Crystal record: SrPt2In2 (P21/m)

The starting structure is a calculated one from the Alexandria database (agm002320994).

Method
r2SCAN: meta-GGA DFT (our DFT code), gave the structure
PBEsol: plane-wave DFT (our DFT code), relaxed for itself
SevenNet-l3i5: machine-learned potential, relaxed for itself
HSE06: hybrid DFT (our DFT code), relaxed for itself

Computing times, on virtual CPUs of a shared AMD EPYC server
Method | k-points | One run
r2SCAN (our DFT code) | 7×8×3 | 2 min on 1 CPU
r2SCAN (VASP) | 7×8×3 | not given
PBEsol (our DFT code) | 7×8×3 | 75 s on 1 CPU
r2SCAN+D3(BJ)-ATM (our DFT code) | 7×8×3 | 62 s on 1 CPU
HSE06 (our DFT code) | 7×8×3 | 55 s on 8 CPUs
SevenNet-l3i5 | n/a | under 1 s on 1 CPU
One run is the wall time to compute the 10-atom cell from scratch, at fixed geometry with those k-points, plus any analysis of its bands, orbitals and charges, which differs between methods.

HSE06 tends to make a metal's bands too wide and its moments too large, so a GGA is often nearer to measurement. The density of states is a broadened average over interpolated bands, and can be 20% or more from the value at the Fermi level itself. The k-mesh alone can make changes of about 3% in the density of states, so its trend here is hardly resolved.

Properties
Property | r2SCAN | PBEsol | SevenNet-l3i5 | HSE06
Formation energy (eV/atom) | −0.815 | −0.673 | −0.701 | −0.809
Bulk modulus (GPa) | n/a | 91 | 72 | n/a
Density of states within 0.4 eV of E_F (states/eV per atom) | 0.45 | 0.47 | n/a | 0.39
Shear modulus (GPa) | n/a | 16 | 11 | n/a

Stability
At 0 K, PBEsol finds no imaginary vibration at the zone centre.

Structure
The crystal is monoclinic (P21/m). Its primitive cell in POSCAR format:
SrPt2In2
1.0
4.8763 0 -0.0047
0 4.606 0
-0.7131 0 10.4382
Sr In Pt
2 4 4
Direct
0.224 0.75 0.242
0.776 0.25 0.758
0.3176 0.75 0.8862
0.6824 0.25 0.1138
0.7553 0.75 0.5055
0.2447 0.25 0.4945
0.2744 0.75 0.6304
0.7256 0.25 0.3696
0.8307 0.75 0.9961
0.1693 0.25 0.0039